Relaxed structures: Co2NiSi6

One point defect at a time was put into Co2NiSi6: Si vacancy (next to 4 Co); Si-on-Co antisite; Si interstitial. The perfect cell has 45 atoms. Its lattice was held, and the atoms relaxed.

A neutral Si vacancy (next to 4 Co) in Co2NiSi6 (I4/mmm), 45-atom cell, relaxed in PBE:
{"group": "I-4", "cell": {"a": 8.497, "c": 16.126}, "sites": [["Co", "4e", 0, 0, 0.3353], ["Co", "8g", 0.0945, 0.2992, 0.835], ["Co", "8g", 0.0947, 0.3096, 0.1702], ["Ni", "2a", 0, 0, 0], ["Ni", "8g", 0.105, 0.2979, 0.5023], ["Si", "2d", 0, 0.5, 0.75], ["Si", "4f", 0, 0.5, 0.0819], ["Si", "4f", 0, 0.5, 0.5845], ["Si", "8g", 0.0962, 0.7961, 0.4141], ["Si", "8g", 0.0994, 0.7982, 0.5854], ["Si", "8g", 0.1003, 0.7991, 0.0865], ["Si", "8g", 0.1012, 0.8044, 0.2501], ["Si", "8g", 0.1034, 0.8, 0.7487], ["Si", "8g", 0.1077, 0.8054, 0.9118]]}

A neutral Si-on-Co antisite in Co2NiSi6 (I4/mmm), 45-atom cell, relaxed in PBE:
{"group": "I4", "cell": {"a": 8.497, "c": 16.126}, "sites": [["Co", "2a", 0, 0, 0.267], ["Co", "8c", 0.0982, 0.2996, 0.7659], ["Co", "8c", 0.1041, 0.3003, 0.4346], ["Ni", "2a", 0, 0, 0.5989], ["Ni", "8c", 0.099, 0.2993, 0.1001], ["Si", "2a", 0, 0, 0.9321], ["Si", "4b", 0, 0.5, 0.0148], ["Si", "4b", 0, 0.5, 0.1851], ["Si", "4b", 0, 0.5, 0.3505], ["Si", "8c", 0.0963, 0.7992, 0.3503], ["Si", "8c", 0.0966, 0.7994, 0.5148], ["Si", "8c", 0.1001, 0.8004, 0.1872], ["Si", "8c", 0.1004, 0.801, 0.6832], ["Si", "8c", 0.1052, 0.7913, 0.0201], ["Si", "8c", 0.1077, 0.7878, 0.844]]}

A neutral Si interstitial in Co2NiSi6 (I4/mmm), 45-atom cell, relaxed in PBE:
{"group": "I4", "cell": {"a": 8.497, "c": 16.126}, "sites": [["Co", "2a", 0, 0, 0.0118], ["Co", "2a", 0, 0, 0.469], ["Co", "8c", 0.097, 0.2964, 0.9673], ["Co", "8c", 0.099, 0.2997, 0.638], ["Ni", "2a", 0, 0, 0.7996], ["Ni", "8c", 0.0977, 0.3004, 0.3034], ["Si", "2a", 0, 0, 0.1455], ["Si", "4b", 0, 0.5, 0.0531], ["Si", "4b", 0, 0.5, 0.2185], ["Si", "4b", 0, 0.5, 0.3877], ["Si", "8c", 0.0964, 0.8001, 0.5528], ["Si", "8c", 0.0988, 0.7999, 0.7177], ["Si", "8c", 0.1006, 0.8003, 0.3893], ["Si", "8c", 0.1007, 0.7999, 0.8831], ["Si", "8c", 0.1073, 0.7882, 0.2238], ["Si", "8c", 0.116, 0.7722, 0.0471]]}
